Crystal record: Mn3Co2Si3 (Cmcm)

The starting structure is that of Mn5Si3 (P63/mcm), with the Mn on one of its sites replaced by Co.

Method
VASP relaxed the atoms and the lattice in PBE, with PBE PAW potentials (Si, Mn_pv, Co), a 520 eV cutoff, Gaussian smearing of 0.1 eV and 5×5×6 k-points along the computed cell's own vectors. The spins are collinear and spin–orbit coupling is left out, so no moment has an orbital part. An atom's moment is the part within a sphere round it, so the atoms' moments needn't add up to the cell's. In a test, such moments on V to Ni lay typically 0.2 to 0.4 μB from measured ordered moments. In a test, a search of spin orders like the one below ended with antiparallel spins for three in four known antiferromagnets, and with parallel ones for seven in eight ferromagnets.

Computing times, on virtual CPUs of a shared Intel Xeon server
Method | k-points | Work | Runs | Total CPU time
PBE (VASP) | 5×5×6 | 1 cell of 16 atoms, relaxed | 12 | 12 h
A total includes any relaxation, mostly from another method's geometry, and further runs for band edges, spin states, other properties or references, whose cells and meshes can differ.

The PBE formation energy is against the pure elements, each relaxed by the same method, and has no fitted corrections. In a test on known compounds, such values lay typically 0.05 eV per atom from measured enthalpies, and over 0.18 in one case of ten. It doesn't show whether the crystal is stable against other compounds.

Structure
The crystal is orthorhombic (Cmcm). Its 16-atom cell in fractional coordinates:
a, b, c = 6.62, 6.62, 4.722 Å; α, β, γ = 90°, 90°, 119.27°
Si 0.4029 0.0022 0.75
Si 0.4015 0.4015 0.25
Si 0.9978 0.5971 0.25
Si 0.0022 0.4029 0.75
Si 0.5985 0.5985 0.75
Si 0.5971 0.9978 0.25
Mn 0.002 0.7713 0.75
Mn 0.998 0.2287 0.25
Mn 0.7595 0.7595 0.25
Mn 0.7713 0.002 0.75
Mn 0.2405 0.2405 0.75
Mn 0.2287 0.998 0.25
Co 0.3319 0.6681 0.5
Co 0.6681 0.3319 0
Co 0.6681 0.3319 0.5
Co 0.3319 0.6681 0

Spin moments in μB, in the same order of atoms:
PBE: 0.01 0.00 −0.01 0.00 0.00 0.00 1.98 1.98 0.31 −1.98 −0.25 −1.98 0.01 0.00 0.00 0.01

Results
Net spin moment of the 16-atom cell: PBE gives 0.07 μB
Formation energy: PBE gives −0.400 eV/atom
Volume: PBE gives 11.28 Å³ per atom

In PBE the state given has antiparallel spins that cancel, and no gap or one of under 0.1 eV. Its spins started with sizes of 4 μB on Mn and 2.5 μB on Co. The crystal was first relaxed from a start with parallel spins, and two other patterns of signs were then tried at that geometry. The lower lay 7 meV per atom of Co or Mn below the first state, so it was relaxed in its turn and is the one given. The first had parallel spins, with a net moment of 16.81 μB for this cell. So small a difference leaves the true order open. The relaxation kept the symmetry of the atoms and their starting spins. Any distortions of under 0.02 Å were then averaged out. The crystal started in the space group P63/mcm and ended in Cmcm. That change may belong to this one state at 0 K, and need not be seen in a sample.